Computed properties of Zn6Sn (R-3m)

This crystal was modelled from Ag6Sn (R-3m) by replacing Ag by Zn.

Method
Structure relaxed by r2SCAN in the program VASP. Relaxed separately: PBEsol (GPAW) and the machine-learned potential PET-OMat-S.

Computing times, on virtual CPUs of a shared AMD EPYC server
Method | k-points | One run
r2SCAN (VASP) | 9×9×9 | not given
r2SCAN (GPAW) | 9×9×9 | 13 min on 8 CPUs
PBEsol (GPAW) | 9×9×9 | 3.4 min on 8 CPUs
MS0 (VASP) | 9×9×9 | not given
LAK (VASP) | 9×9×9 | not given
HSE06 (VASP) | 8×8×8 | not given
PET-OMat-S | n/a | under 1 s on 1 CPU
One run is the wall time to compute the 7-atom cell from scratch, at fixed geometry with those k-points, plus any analysis of its bands, orbitals and charges, which differs between methods. HSE06 (VASP) takes its exact exchange from every second k-point along each axis.

The cell's proportions changed by 28% as it relaxed. A machine-learned potential finds that this structure, once disturbed, distorts and gains at least 48 meV per atom. The density of states is a broadened average over interpolated bands, and can be 20% or more from the value at the Fermi level itself.

Structure
data_Zn6Sn
_symmetry_space_group_name_H-M 'R-3m'
_symmetry_Int_Tables_number 166
_cell_length_a 4.198
_cell_length_b 4.198
_cell_length_c 23.404
_cell_angle_alpha 90
_cell_angle_beta 90
_cell_angle_gamma 120
loop_
_atom_site_label
_atom_site_fract_x
_atom_site_fract_y
_atom_site_fract_z
Zn1 0 0 0.1417
Zn2 0 0 0.2609
Zn3 0 0 0.4376
Sn1 0 0 0

Properties
Property | r2SCAN | PBEsol | PET-OMat-S
Formation energy (eV/atom) | 0.141 | 0.108 | 0.095
Volume per atom (Å³) | 17.01 | 16.61 | 17.86
Density of states at E_F (states/eV per atom) | 0.28 | 0.29 | n/a

It has no band gap in r2SCAN, and the states at the Fermi level are mainly Zn p and Zn s. It has none in HSE06 either.

Stability
At 0 K, PET-OMat-S finds almost no stiffness against one strain. In r2SCAN it is unstable against its elements.